Relaxed structures: YNiAs

In YNiAs, every As atom was replaced by P, Sb or Bi. Each began in the structure of YNiAs, and the atoms and the lattice relaxed within its symmetry.

YNiAs (P63/mmc), relaxed in LDA (GPAW):
{"group": "P6_3/mmc", "cell": {"a": 3.966, "c": 7.556}, "sites": [["As", "2c", "1/3", "2/3", 0.25], ["Ni", "2d", "1/3", "2/3", 0.75], ["Y", "2a", 0, 0, 0]]}

YNiP (P63/mmc), relaxed in r2SCAN (our DFT code):
{"group": "P6_3/mmc", "cell": {"a": 3.862, "c": 7.812}, "sites": [["Ni", "2d", "1/3", "2/3", 0.75], ["P", "2c", "1/3", "2/3", 0.25], ["Y", "2a", 0, 0, 0]]}

YNiP (P63/mmc), relaxed in PBEsol (our DFT code):
{"group": "P6_3/mmc", "cell": {"a": 3.845, "c": 7.683}, "sites": [["Ni", "2d", "1/3", "2/3", 0.75], ["P", "2c", "1/3", "2/3", 0.25], ["Y", "2a", 0, 0, 0]]}

YNiP (P63/mmc), relaxed in LDA (GPAW):
{"group": "P6_3/mmc", "cell": {"a": 3.813, "c": 7.608}, "sites": [["Ni", "2d", "1/3", "2/3", 0.75], ["P", "2c", "1/3", "2/3", 0.25], ["Y", "2a", 0, 0, 0]]}

YNiP (P63/mmc), relaxed in TPSS (VASP):
{"group": "P6_3/mmc", "cell": {"a": 3.889, "c": 7.665}, "sites": [["Ni", "2d", "1/3", "2/3", 0.75], ["P", "2c", "1/3", "2/3", 0.25], ["Y", "2a", 0, 0, 0]]}

YNiP (P63/mmc), relaxed in mBEEF (VASP):
{"group": "P6_3/mmc", "cell": {"a": 3.869, "c": 7.783}, "sites": [["Ni", "2d", "1/3", "2/3", 0.75], ["P", "2c", "1/3", "2/3", 0.25], ["Y", "2a", 0, 0, 0]]}

YNiP (P63/mmc), relaxed in HSE06 (our DFT code):
{"group": "P6_3/mmc", "cell": {"a": 3.905, "c": 7.569}, "sites": [["Ni", "2d", "1/3", "2/3", 0.75], ["P", "2c", "1/3", "2/3", 0.25], ["Y", "2a", 0, 0, 0]]}

YNiSb (P63/mmc), unstable to distortion according to a learned potential, relaxed in PBEsol (our DFT code):
{"group": "P6_3/mmc", "cell": {"a": 4.274, "c": 7.724}, "sites": [["Ni", "2d", "1/3", "2/3", 0.75], ["Sb", "2c", "1/3", "2/3", 0.25], ["Y", "2a", 0, 0, 0]]}

YNiSb (P63/mmc), unstable to distortion according to a learned potential, relaxed in LDA (GPAW):
{"group": "P6_3/mmc", "cell": {"a": 4.224, "c": 7.653}, "sites": [["Ni", "2d", "1/3", "2/3", 0.75], ["Sb", "2c", "1/3", "2/3", 0.25], ["Y", "2a", 0, 0, 0]]}

YNiSb (P63/mmc), unstable to distortion according to a learned potential, relaxed in TPSS (VASP):
{"group": "P6_3/mmc", "cell": {"a": 4.315, "c": 7.737}, "sites": [["Ni", "2d", "1/3", "2/3", 0.75], ["Sb", "2c", "1/3", "2/3", 0.25], ["Y", "2a", 0, 0, 0]]}

YNiSb (P63/mmc), unstable to distortion according to a learned potential, relaxed in mBEEF (VASP):
{"group": "P6_3/mmc", "cell": {"a": 4.255, "c": 7.995}, "sites": [["Ni", "2d", "1/3", "2/3", 0.75], ["Sb", "2c", "1/3", "2/3", 0.25], ["Y", "2a", 0, 0, 0]]}

YNiSb (P63/mmc), unstable to distortion according to a learned potential, relaxed in HSE06 (our DFT code):
{"group": "P6_3/mmc", "cell": {"a": 4.326, "c": 7.709}, "sites": [["Ni", "2d", "1/3", "2/3", 0.75], ["Sb", "2c", "1/3", "2/3", 0.25], ["Y", "2a", 0, 0, 0]]}

YNiBi (P63/mmc), unstable to distortion according to a learned potential, relaxed in PBEsol (our DFT code):
{"group": "P6_3/mmc", "cell": {"a": 4.405, "c": 7.677}, "sites": [["Bi", "2c", "1/3", "2/3", 0.25], ["Ni", "2d", "1/3", "2/3", 0.75], ["Y", "2a", 0, 0, 0]]}

YNiBi (P63/mmc), unstable to distortion according to a learned potential, relaxed in LDA (GPAW):
{"group": "P6_3/mmc", "cell": {"a": 4.35, "c": 7.605}, "sites": [["Bi", "2c", "1/3", "2/3", 0.25], ["Ni", "2d", "1/3", "2/3", 0.75], ["Y", "2a", 0, 0, 0]]}

YNiBi (P63/mmc), unstable to distortion according to a learned potential, relaxed in TPSS (VASP):
{"group": "P6_3/mmc", "cell": {"a": 4.453, "c": 7.687}, "sites": [["Bi", "2c", "1/3", "2/3", 0.25], ["Ni", "2d", "1/3", "2/3", 0.75], ["Y", "2a", 0, 0, 0]]}

YNiBi (P63/mmc), unstable to distortion according to a learned potential, relaxed in mBEEF (VASP):
{"group": "P6_3/mmc", "cell": {"a": 4.387, "c": 7.953}, "sites": [["Bi", "2c", "1/3", "2/3", 0.25], ["Ni", "2d", "1/3", "2/3", 0.75], ["Y", "2a", 0, 0, 0]]}

YNiBi (P63/mmc), unstable to distortion according to a learned potential, relaxed in HSE06 (our DFT code):
{"group": "P6_3/mmc", "cell": {"a": 4.442, "c": 7.72}, "sites": [["Bi", "2c", "1/3", "2/3", 0.25], ["Ni", "2d", "1/3", "2/3", 0.75], ["Y", "2a", 0, 0, 0]]}

YNiSb (P63/mmc), held on the lattice of YNiAs, spin-polarized, relaxed in r2SCAN (our DFT code):
{"group": "P6_3/mmc", "cell": {"a": 4.019, "c": 7.774}, "sites": [["Ni", "2d", "1/3", "2/3", 0.75], ["Sb", "2c", "1/3", "2/3", 0.25], ["Y", "2a", 0, 0, 0]]}

YNiSb (P63/mmc), held on the lattice of YNiAs, spin-polarized, relaxed in PBEsol (our DFT code):
{"group": "P6_3/mmc", "cell": {"a": 4.0, "c": 7.643}, "sites": [["Ni", "2d", "1/3", "2/3", 0.75], ["Sb", "2c", "1/3", "2/3", 0.25], ["Y", "2a", 0, 0, 0]]}

YNiSb (P63/mmc), held on the lattice of YNiAs, spin-polarized, relaxed in LDA (GPAW):
{"group": "P6_3/mmc", "cell": {"a": 3.966, "c": 7.556}, "sites": [["Ni", "2d", "1/3", "2/3", 0.75], ["Sb", "2c", "1/3", "2/3", 0.25], ["Y", "2a", 0, 0, 0]]}

YNiSb (P63/mmc), held on the lattice of YNiAs, spin-polarized, relaxed in TPSS (VASP):
{"group": "P6_3/mmc", "cell": {"a": 4.048, "c": 7.628}, "sites": [["Ni", "2d", "1/3", "2/3", 0.75], ["Sb", "2c", "1/3", "2/3", 0.25], ["Y", "2a", 0, 0, 0]]}

YNiSb (P63/mmc), held on the lattice of YNiAs, spin-polarized, relaxed in mBEEF (VASP):
{"group": "P6_3/mmc", "cell": {"a": 3.993, "c": 7.836}, "sites": [["Ni", "2d", "1/3", "2/3", 0.75], ["Sb", "2c", "1/3", "2/3", 0.25], ["Y", "2a", 0, 0, 0]]}
